Computed properties of Hf3Sn2S5Se5 (P3m1)

The starting structure is that of HfS2 (P-3m1), with 1/2 of the S replaced by Se and 2/5 of the Hf replaced by Sn in one ordered arrangement.

We optimised the atoms and lattice with plane-wave r2SCAN+D3(BJ) in our DFT code, keeping the symmetry. We then ran the hybrid HSE06+D3(BJ) (VASP) on the result. For comparison we relaxed it with rVV10 (our DFT code).

Computing times, on virtual CPUs of a shared AMD EPYC server
Method | k-points | One run
r2SCAN+D3(BJ) (our DFT code) | 9×9×1 | 2.3 min on 1 CPU
rVV10 (our DFT code) | 9×9×1 | 75 s on 1 CPU
r2SCAN+rVV10 (our DFT code) | 9×9×1 | 78 s on 2 CPUs
B1WC (VASP) | 5×5×1 | not given
HSE06+D3(BJ) (VASP) | 8×8×1 | not given
HSE06+D3(BJ) (our DFT code) | 9×9×1 | 88 s on 8 CPUs
One run is the wall time to compute the 15-atom cell from scratch, at fixed geometry with those k-points, plus any analysis of its bands, orbitals and charges, which differs between methods. HSE06+D3(BJ) (VASP) takes its exact exchange from every second k-point along each axis.

The formation energy's elemental references include the S8 molecule.

The crystal is trigonal (P3m1). Its primitive cell in POSCAR format:
Hf3Sn2S5Se5
1.0
3.7098 0 0
-1.8549 3.2127 0
0 0 30.364
S Se Sn Hf
5 5 2 3
Direct
0.6667 0.3333 0.1459
0.3333 0.6667 0.0471
0.6667 0.3333 0.3487
0.6667 0.3333 0.9549
0.3333 0.6667 0.8561
0.3333 0.6667 0.2465
0.6667 0.3333 0.5487
0.3333 0.6667 0.4466
0.6667 0.3333 0.7555
0.3333 0.6667 0.6525
0 0 0.1936
0 0 0.8083
0 0 0.001
0 0 0.394
0 0 0.6006

Property | r2SCAN+D3(BJ) | HSE06+D3(BJ) | rVV10
Band gap (eV) | 0.65 | 1.07 | 0.32
Formation energy (eV/atom) | −1.232 | n/a | −1.040
Volume per atom (Å³) | 24.13 | n/a | 24.72
Bulk modulus (GPa) | n/a | n/a | 36
Harmonic-mean electron mass (m_e) | 0.440 | n/a | n/a

In r2SCAN+D3(BJ) the gap is indirect; the valence edge is mainly Se p.

At 0 K, r2SCAN+D3(BJ) finds no imaginary vibration at the zone centre.